Computed properties of C11H15CuCl2N2O2 (P1)

This crystal was modelled from C11H15AuCl2N2O2 (P1) by replacing Au by Cu. The last r2SCAN+D3(BJ) run on this cell left a force of 0.08 eV/Å, so it isn't at rest in the electronic state that this run found.

Structure relaxed by r2SCAN+D3(BJ) in our DFT code. Also run on that structure: G0W0@r2SCAN (VASP).

Computing times, on virtual CPUs of a shared AMD EPYC server
Method | k-points | One run
r2SCAN+D3(BJ) (our DFT code) | 4×4×2 | 1.9 min on 1 CPU
r2SCAN+D3(BJ) (VASP) | 4×4×2 | not given
r2SCAN+D3(BJ)-ATM (our DFT code) | 4×4×2 | 60 s on 1 CPU
TASK (VASP) | 4×4×2 | not given
PBEsol0 (our DFT code) | 2×2×1 | 48 s on 1 CPU
HSE06+D3(BJ) (our DFT code) | 3×3×2 | 3.1 min on 1 CPU
G0W0@r2SCAN (VASP) | 3×2×2 | not given
evGW0@r2SCAN (VASP) | 2×2×2 | not given
PBEsol+DMFT (w2dynamics) | 6×6×4 | not given
One run is the wall time to compute the 33-atom cell from scratch, at fixed geometry with those k-points, plus any analysis of its bands, orbitals and charges, which differs between methods. Semilocal runs correct the energies, forces and stresses of HSE06+D3(BJ) (our DFT code) for a coarse k-mesh, and a single run's time leaves them out. DMFT's k-points and times are for primitive cells, which can have fewer atoms, and one run covers its bands and all the iterations of its loop.

The G0W0@r2SCAN gap is rough, as its basis and k-mesh aren't fully converged. The formation energy's elemental references include diamond-cubic C.

The crystal is triclinic (P1). Its primitive cell in extended XYZ format, in Å:
33
Lattice="5.7876 -0.037 -0.1593 1.8123 5.8776 0.0715 1.624 1.8212 9.3025" pbc="T T T"
H 3.373 1.969 3.754
H 3.654 3.071 0.868
H 6.284 4.94 7.854
H 5.196 3.511 6.084
H 3.191 2.216 6.637
H 6.193 6.298 2.476
H 6.146 1.923 4.283
H 5.35 2.779 2.954
H 1.791 4.461 2.887
H 5.892 4.863 4.493
H 7.276 3.918 5.072
H 7.125 5.631 5.486
H 4.062 5.407 3.019
H 3.723 6.054 4.63
H 3.72 4.314 4.353
C 2.102 1.758 0.27
C 3.233 2.515 0.04
C 5.404 4.343 8.067
C 4.805 3.57 7.086
C 3.668 2.834 7.382
C 1.475 1.641 1.604
C 5.414 0.623 2.688
C 5.31 1.885 3.586
C 7.753 5.229 3.444
C 6.959 4.895 4.698
C 3.453 5.276 3.914
N 3.14 2.859 8.61
N 6.126 0.884 1.44
O 1.98 2.175 2.598
O 4.13 1.859 4.355
Cl 3.04 6.852 7.373
Cl 5.888 4.787 0.586
Cu 7.383 1.847 9.073

Band gap (eV): r2SCAN+D3(BJ) gives 0.71, G0W0@r2SCAN gives 2.61
Formation energy (eV/atom): r2SCAN+D3(BJ) gives −0.265
Volume per atom (Å³): r2SCAN+D3(BJ) gives 9.62
Harmonic-mean hole mass (m_e): r2SCAN+D3(BJ) gives 3.45

In r2SCAN+D3(BJ) the gap is nearly direct; the valence edge is mainly O p and C p; the conduction edge is mainly Cl p and Cu d. The self-consistent evGW0@r2SCAN in the program VASP gives a band gap of 3.01 eV. The machine-learned potential MACE-MPA-0+D3(BJ) has no result, as it relaxes the crystal to another structure. Dynamical mean-field theory (PBEsol+DMFT in w2dynamics; U = 9.4 eV and J = 0.98 eV on Cu d; a static U of 4 eV on Cl p and 6 eV on N p and 8 eV on O p) describes the paramagnet at 600 K. Such results depend on U and J, and a gap is typically 0.6 eV off. The paramagnet is an insulator, whose states are 1% Cu d just below the gap and 24% just above. It has a gap of about 0.4 eV and no large unscreened d moment.